Relaxed structures: MgHg2Zn2Se5

In MgHg2Zn2Se5, every Hg atom was replaced by Cd or Pb. Each began in the structure of MgHg2Zn2Se5, and the atoms and the lattice relaxed within its symmetry.

MgHg2Zn2Se5 (I-4m2), relaxed in vdW-DF3-opt2 (Quantum ESPRESSO):
{"group": "I-4m2", "cell": {"a": 4.18, "c": 30.029}, "sites": [["Hg", "4e", 0, 0, 0.3052], ["Mg", "2b", 0, 0, 0.5], ["Se", "2c", 0, 0.5, 0.25], ["Se", "4f", 0, 0.5, 0.0498], ["Se", "4f", 0, 0.5, 0.6394], ["Zn", "4e", 0, 0, 0.095]]}

MgHg2Zn2Se5 (I-4m2), relaxed in HISS (our DFT code):
{"group": "I-4m2", "cell": {"a": 4.161, "c": 29.743}, "sites": [["Hg", "4e", 0, 0, 0.3044], ["Mg", "2b", 0, 0, 0.5], ["Se", "2c", 0, 0.5, 0.25], ["Se", "4f", 0, 0.5, 0.0504], ["Se", "4f", 0, 0.5, 0.641], ["Zn", "4e", 0, 0, 0.096]]}

MgHg2Zn2Se5 (I-4m2), relaxed in LDA (CP2K):
{"group": "I-4m2", "cell": {"a": 4.122, "c": 29.482}, "sites": [["Hg", "4e", 0, 0, 0.3047], ["Mg", "2b", 0, 0, 0.5], ["Se", "2c", 0, 0.5, 0.25], ["Se", "4f", 0, 0.5, 0.0512], ["Se", "4f", 0, 0.5, 0.6404], ["Zn", "4e", 0, 0, 0.0961]]}

MgCd2Zn2Se5 (I-4m2), relaxed in PBEsol (our DFT code):
{"group": "I-4m2", "cell": {"a": 4.139, "c": 29.582}, "sites": [["Cd", "4e", 0, 0, 0.3041], ["Mg", "2b", 0, 0, 0.5], ["Se", "2c", 0, 0.5, 0.25], ["Se", "4f", 0, 0.5, 0.0511], ["Se", "4f", 0, 0.5, 0.6416], ["Zn", "4e", 0, 0, 0.0965]]}

MgCd2Zn2Se5 (I-4m2), relaxed in r2SCAN (our DFT code):
{"group": "I-4m2", "cell": {"a": 4.162, "c": 29.784}, "sites": [["Cd", "4e", 0, 0, 0.3044], ["Mg", "2b", 0, 0, 0.5], ["Se", "2c", 0, 0.5, 0.25], ["Se", "4f", 0, 0.5, 0.0504], ["Se", "4f", 0, 0.5, 0.6411], ["Zn", "4e", 0, 0, 0.096]]}

MgCd2Zn2Se5 (I-4m2), relaxed in vdW-DF3-opt2 (Quantum ESPRESSO):
{"group": "I-4m2", "cell": {"a": 4.17, "c": 29.814}, "sites": [["Cd", "4e", 0, 0, 0.3043], ["Mg", "2b", 0, 0, 0.5], ["Se", "2c", 0, 0.5, 0.25], ["Se", "4f", 0, 0.5, 0.0503], ["Se", "4f", 0, 0.5, 0.6411], ["Zn", "4e", 0, 0, 0.0959]]}

MgCd2Zn2Se5 (I-4m2), relaxed in LDA (CP2K):
{"group": "I-4m2", "cell": {"a": 4.113, "c": 29.354}, "sites": [["Cd", "4e", 0, 0, 0.3041], ["Mg", "2b", 0, 0, 0.5], ["Se", "2c", 0, 0.5, 0.25], ["Se", "4f", 0, 0.5, 0.0515], ["Se", "4f", 0, 0.5, 0.6416], ["Zn", "4e", 0, 0, 0.0968]]}

MgPb2Zn2Se5 (I-4m2), unstable to distortion according to a learned potential, relaxed in PBEsol (our DFT code):
{"group": "I-4m2", "cell": {"a": 4.188, "c": 32.642}, "sites": [["Mg", "2b", 0, 0, 0.5], ["Pb", "4e", 0, 0, 0.3115], ["Se", "2c", 0, 0.5, 0.25], ["Se", "4f", 0, 0.5, 0.0456], ["Se", "4f", 0, 0.5, 0.6264], ["Zn", "4e", 0, 0, 0.0859]]}

MgPb2Zn2Se5 (I-4m2), unstable to distortion according to a learned potential, relaxed in r2SCAN (our DFT code):
{"group": "I-4m2", "cell": {"a": 4.218, "c": 32.811}, "sites": [["Mg", "2b", 0, 0, 0.5], ["Pb", "4e", 0, 0, 0.3117], ["Se", "2c", 0, 0.5, 0.25], ["Se", "4f", 0, 0.5, 0.0449], ["Se", "4f", 0, 0.5, 0.626], ["Zn", "4e", 0, 0, 0.0854]]}

MgPb2Zn2Se5 (I-4m2), unstable to distortion according to a learned potential, relaxed in vdW-DF3-opt2 (Quantum ESPRESSO):
{"group": "I-4m2", "cell": {"a": 4.21, "c": 32.908}, "sites": [["Mg", "2b", 0, 0, 0.5], ["Pb", "4e", 0, 0, 0.3115], ["Se", "2c", 0, 0.5, 0.25], ["Se", "4f", 0, 0.5, 0.045], ["Se", "4f", 0, 0.5, 0.6264], ["Zn", "4e", 0, 0, 0.0857]]}

MgPb2Zn2Se5 (I-4m2), unstable to distortion according to a learned potential, relaxed in HISS (our DFT code):
{"group": "I-4m2", "cell": {"a": 4.221, "c": 32.64}, "sites": [["Mg", "2b", 0, 0, 0.5], ["Pb", "4e", 0, 0, 0.3116], ["Se", "2c", 0, 0.5, 0.25], ["Se", "4f", 0, 0.5, 0.045], ["Se", "4f", 0, 0.5, 0.6264], ["Zn", "4e", 0, 0, 0.0856]]}

MgPb2Zn2Se5 (I-4m2), unstable to distortion according to a learned potential, relaxed in LDA (CP2K):
{"group": "I-4m2", "cell": {"a": 4.133, "c": 32.431}, "sites": [["Mg", "2b", 0, 0, 0.5], ["Pb", "4e", 0, 0, 0.3109], ["Se", "2c", 0, 0.5, 0.25], ["Se", "4f", 0, 0.5, 0.0464], ["Se", "4f", 0, 0.5, 0.6277], ["Zn", "4e", 0, 0, 0.087]]}

MgCd2Zn2Se5 (I-4m2), held on the lattice of MgHg2Zn2Se5, relaxed in HSE06 (our DFT code):
{"group": "I-4m2", "cell": {"a": 4.188, "c": 29.909}, "sites": [["Cd", "4e", 0, 0, 0.3041], ["Mg", "2b", 0, 0, 0.5], ["Se", "2c", 0, 0.5, 0.25], ["Se", "4f", 0, 0.5, 0.0503], ["Se", "4f", 0, 0.5, 0.6417], ["Zn", "4e", 0, 0, 0.0961]]}

MgCd2Zn2Se5 (I-4m2), held on the lattice of MgHg2Zn2Se5, relaxed in PBEsol (our DFT code):
{"group": "I-4m2", "cell": {"a": 4.151, "c": 29.704}, "sites": [["Cd", "4e", 0, 0, 0.304], ["Mg", "2b", 0, 0, 0.5], ["Se", "2c", 0, 0.5, 0.25], ["Se", "4f", 0, 0.5, 0.0512], ["Se", "4f", 0, 0.5, 0.6417], ["Zn", "4e", 0, 0, 0.0966]]}

MgCd2Zn2Se5 (I-4m2), held on the lattice of MgHg2Zn2Se5, relaxed in r2SCAN (our DFT code):
{"group": "I-4m2", "cell": {"a": 4.17, "c": 29.943}, "sites": [["Cd", "4e", 0, 0, 0.3043], ["Mg", "2b", 0, 0, 0.5], ["Se", "2c", 0, 0.5, 0.25], ["Se", "4f", 0, 0.5, 0.0505], ["Se", "4f", 0, 0.5, 0.6412], ["Zn", "4e", 0, 0, 0.096]]}

MgCd2Zn2Se5 (I-4m2), held on the lattice of MgHg2Zn2Se5, relaxed in vdW-DF3-opt2 (Quantum ESPRESSO):
{"group": "I-4m2", "cell": {"a": 4.18, "c": 30.027}, "sites": [["Cd", "4e", 0, 0, 0.3043], ["Mg", "2b", 0, 0, 0.5], ["Se", "2c", 0, 0.5, 0.25], ["Se", "4f", 0, 0.5, 0.0504], ["Se", "4f", 0, 0.5, 0.6412], ["Zn", "4e", 0, 0, 0.096]]}

MgCd2Zn2Se5 (I-4m2), held on the lattice of MgHg2Zn2Se5, relaxed in LDA (CP2K):
{"group": "I-4m2", "cell": {"a": 4.122, "c": 29.482}, "sites": [["Cd", "4e", 0, 0, 0.304], ["Mg", "2b", 0, 0, 0.5], ["Se", "2c", 0, 0.5, 0.25], ["Se", "4f", 0, 0.5, 0.0516], ["Se", "4f", 0, 0.5, 0.6417], ["Zn", "4e", 0, 0, 0.0968]]}
